Relaxed structures: LuNbO4

In LuNbO4, one Nb atom in 4 was replaced by V or Ge. All runs used one cell of 24 atoms, in which the atoms and the lattice relaxed.

LuNbO4 (C2/c), relaxed in r2SCAN+D3(BJ)-ATM:
{"group": "C2/c", "cell": {"a": 6.999, "b": 10.801, "c": 5.045, "beta": 132.16}, "sites": [["Lu", "4e", 0, 0.1282, 0.25], ["Nb", "4e", 0, 0.3903, 0.75], ["O", "8f", 0.1655, 0.2876, 0.6636], ["O", "8f", 0.2499, 0.4678, 0.2077]]}

V substituting for Nb in LuNbO4 (C2/c), 1 in 4, relaxed in r2SCAN:
24
Lattice="-0.0727 -5.4308 -3.6418 -0.0727 5.4308 -3.6418 7.1474 0 -0.0585" pbc="T T T"
O 4.671 -0.42 -6.611
V 2.553 1.337 -6.395
Lu 6.127 1.332 -6.424
O 0.435 -0.42 -6.179
O 2.322 -2.249 -4.933
O 2.798 0.453 -4.908
O 5.919 3.072 -4.923
Lu 4.357 -1.367 -4.602
Nb 0.773 -1.299 -4.568
Lu 0.822 4.064 -4.546
O 5.949 0.335 -4.373
O 6.408 -2.359 -4.284
O 2.857 3.182 -4.215
O 4.044 -3.151 -3.022
O 0.579 2.314 -3.031
O 1.113 -0.369 -2.949
Nb 6.2 1.297 -2.783
Lu 2.626 1.397 -2.753
O 4.139 -0.369 -2.558
O 1.207 -3.151 -2.484
O 4.672 2.314 -2.476
O 6.45 0.335 -1.192
Nb 4.479 -1.299 -0.939
O 2.453 0.453 -0.599

V substituting for Nb in LuNbO4 (C2/c), 1 in 4, relaxed in PBEsol:
24
Lattice="-0.1026 -5.4003 -3.6847 -0.1026 5.4003 -3.6847 6.9976 0 0.0027" pbc="T T T"
O 4.48 -0.4 -6.6
V 2.444 1.25 -6.447
Lu 5.943 1.345 -6.446
O 0.409 -0.4 -6.295
O 2.205 -2.244 -4.974
O 5.725 3.079 -4.952
O 2.641 0.415 -4.895
Lu 4.228 -1.372 -4.616
Nb 0.719 -1.203 -4.623
Lu 0.763 4.028 -4.594
O 5.835 0.327 -4.417
O 6.265 -2.322 -4.255
O 2.786 3.156 -4.236
O 0.516 2.297 -3.089
O 3.914 -3.158 -3.036
O 1.012 -0.345 -2.932
Nb 6.046 1.216 -2.761
Lu 2.547 1.399 -2.763
O 4.082 -0.345 -2.593
O 1.181 -3.158 -2.489
O 4.578 2.297 -2.436
O 6.257 0.327 -1.105
Nb 4.375 -1.203 -0.902
O 2.454 0.415 -0.63

V substituting for Nb in LuNbO4 (C2/c), 1 in 4, relaxed in r2SCAN+D3(BJ)-ATM:
24
Lattice="-0.0739 -5.4146 -3.6378 -0.0739 5.4146 -3.6378 7.1283 0 -0.0557" pbc="T T T"
O 4.65 -0.415 -6.597
V 2.544 1.329 -6.387
Lu 6.108 1.33 -6.415
O 0.438 -0.415 -6.177
O 2.314 -2.246 -4.924
O 2.783 0.448 -4.897
O 5.902 3.06 -4.913
Lu 4.343 -1.364 -4.594
Nb 0.769 -1.291 -4.564
Lu 0.818 4.051 -4.542
O 5.938 0.331 -4.369
O 6.388 -2.355 -4.279
O 2.847 3.169 -4.212
O 4.033 -3.14 -3.015
O 0.577 2.311 -3.024
O 1.104 -0.365 -2.942
Nb 6.182 1.29 -2.777
Lu 2.618 1.392 -2.749
O 4.132 -0.365 -2.557
O 1.202 -3.14 -2.484
O 4.659 2.311 -2.475
O 6.426 0.331 -1.185
Nb 4.466 -1.291 -0.935
O 2.452 0.448 -0.602

Ge substituting for Nb in LuNbO4 (C2/c), 1 in 4, spin-polarized, relaxed in r2SCAN:
24
Lattice="-0.0139 -5.3895 -3.5542 -0.0139 5.3895 -3.5542 7.3492 0 -0.1765" pbc="T T T"
O 4.917 -0.428 -6.62
Lu 6.406 1.313 -6.374
O 0.546 -0.428 -5.953
O 2.559 -2.247 -4.826
O 3.011 0.462 -4.814
O 6.246 3.023 -4.833
Lu 4.559 -1.327 -4.573
Nb 4.587 3.93 -4.577
O 6.581 -2.367 -4.361
Nb 0.89 -1.46 -4.441
Lu 0.918 4.063 -4.445
O 6.122 0.359 -4.321
O 2.918 3.143 -4.192
O 4.278 -3.067 -2.898
O 1.214 -0.391 -2.948
O 0.7 2.329 -2.869
Nb 6.42 1.41 -2.82
Ge 2.746 -3.965 -2.732
Lu 2.746 1.345 -2.732
O 1.213 -3.067 -2.566
O 4.791 2.329 -2.595
O 4.277 -0.391 -2.516
O 6.718 0.359 -1.319
O 2.48 0.462 -0.649

Ge substituting for Nb in LuNbO4 (C2/c), 1 in 4, spin-polarized, relaxed in PBEsol:
24
Lattice="-0.0141 -5.3616 -3.5398 -0.0141 5.3616 -3.5398 7.3217 0 -0.1752" pbc="T T T"
O 4.897 -0.415 -6.586
Lu 6.382 1.31 -6.348
O 0.545 -0.415 -5.935
O 2.552 -2.256 -4.797
O 2.987 0.434 -4.787
O 6.223 3.004 -4.803
Lu 4.539 -1.316 -4.553
Nb 4.562 3.911 -4.557
O 6.554 -2.358 -4.353
Nb 0.893 -1.451 -4.424
Lu 0.916 4.046 -4.428
O 6.104 0.354 -4.306
O 2.904 3.106 -4.184
O 4.275 -3.039 -2.881
O 1.2 -0.378 -2.929
O 0.703 2.331 -2.852
Nb 6.396 1.41 -2.808
Ge 2.735 -3.952 -2.721
Lu 2.735 1.333 -2.721
O 1.195 -3.039 -2.56
O 4.767 2.331 -2.589
O 4.27 -0.378 -2.512
O 6.688 0.354 -1.31
O 2.483 0.434 -0.654

Ge substituting for Nb in LuNbO4 (C2/c), 1 in 4, spin-polarized, relaxed in r2SCAN+D3(BJ)-ATM:
24
Lattice="-0.0146 -5.3728 -3.5477 -0.0146 5.3728 -3.5477 7.3363 0 -0.1748" pbc="T T T"
O 4.904 -0.423 -6.603
Lu 6.394 1.309 -6.361
O 0.547 -0.423 -5.945
O 2.555 -2.243 -4.813
O 3.001 0.457 -4.804
O 6.236 3.011 -4.819
Lu 4.55 -1.323 -4.562
Nb 4.579 3.919 -4.567
O 6.566 -2.362 -4.356
Nb 0.887 -1.454 -4.434
Lu 0.915 4.05 -4.438
O 6.116 0.353 -4.314
O 2.911 3.13 -4.187
O 4.273 -3.056 -2.889
O 1.209 -0.386 -2.94
O 0.7 2.325 -2.859
Nb 6.408 1.406 -2.814
Ge 2.74 -3.952 -2.726
Lu 2.74 1.34 -2.726
O 1.208 -3.056 -2.563
O 4.78 2.325 -2.594
O 4.272 -0.386 -2.513
O 6.701 0.353 -1.314
O 2.48 0.457 -0.648
